Relaxed structures: LaYAl2O6

In LaYAl2O6, every La atom was replaced by Sc, Ti or Lu. Each began in the structure of LaYAl2O6, and the atoms and the lattice relaxed within its symmetry.

LuYAl2O6 (P4/mmm), held on the lattice of LaYAl2O6, relaxed in PBEsol (VASP):
{"group": "P4/mmm", "cell": {"a": 3.725, "c": 7.446}, "sites": [["Al", "2g", 0, 0, 0.2489], ["Lu", "1c", 0.5, 0.5, 0], ["O", "1a", 0, 0, 0], ["O", "1b", 0, 0, 0.5], ["O", "4i", 0, 0.5, 0.2486], ["Y", "1d", 0.5, 0.5, 0.5]]}
